Hexagonal Nb2MoCo9 from first principles

The starting structure is that of NbCo3 (P63mc), with the Nb on one of its sites replaced by Mo.

Method
VASP relaxed the atoms and the lattice in PBE, with PBE PAW potentials (Co, Nb_pv, Mo_pv), a 520 eV cutoff, Gaussian smearing of 0.1 eV and 7×7×2 k-points along the computed cell's own vectors. The spins are collinear and spin–orbit coupling is left out, so no moment has an orbital part. An atom's moment is the part within a sphere round it, so the atoms' moments needn't add up to the cell's. In a test, such moments on V to Ni lay typically 0.2 to 0.4 μB from measured ordered moments.

Computing times, on virtual CPUs of a shared server
Method | k-points | Work | Runs | Total CPU time
PBE (VASP) | 7×7×2 | 1 cell of 24 atoms, relaxed | 3 | 2.4 h
A total includes any relaxation, mostly from another method's geometry, and further runs for band edges, spin states, other properties or references, whose cells and meshes can differ.

The PBE formation energy is against the pure elements, each relaxed by the same method, and has no fitted corrections. In a test on known compounds, such values lay typically 0.05 eV per atom from measured enthalpies, and over 0.18 in one case of ten. It doesn't show whether the crystal is stable against other compounds.

Results
Property | Method and value
Net spin moment of the 24-atom cell | PBE gives 20.59 μB
Formation energy | PBE gives −0.049 eV/atom
Volume | PBE gives 12.30 Å³ per atom

In PBE the state given has antiparallel spins that don't cancel, and no gap or one of under 0.1 eV. Its spins started with sizes of 2.5 μB on Co. The crystal was relaxed from a start with parallel spins. No other order was tried, so the true one is left open. The relaxation kept the symmetry of the atoms and their starting spins. Any distortions of under 0.02 Å were then averaged out.

Structure
The crystal is hexagonal, P63mc (No. 186), with a = 4.703 Å, c = 15.405 Å. These and the sites are of the conventional cell, and the computed one has 24 atoms.

Element | Site | Position | Spin moment in PBE (μB)
Co | 6c | 0.5011, 0.0023, 0.4992 | 0.99
Co | 6c | 0.1636, 0.3272, 0.2512 | 1.27
Co | 2b | 2/3, 1/3, 0.3451 | 1.56
Co | 2b | 1/3, 2/3, 0.3731 | 1.18
Co | 2b | 1/3, 2/3, 0.1247 | 1.16
Nb | 2b | 2/3, 1/3, 0.1603 | −0.26
Nb | 2a | 0, 0, 0.4043 | −0.35
Mo | 2a | 0, 0, 0.0914 | 0.38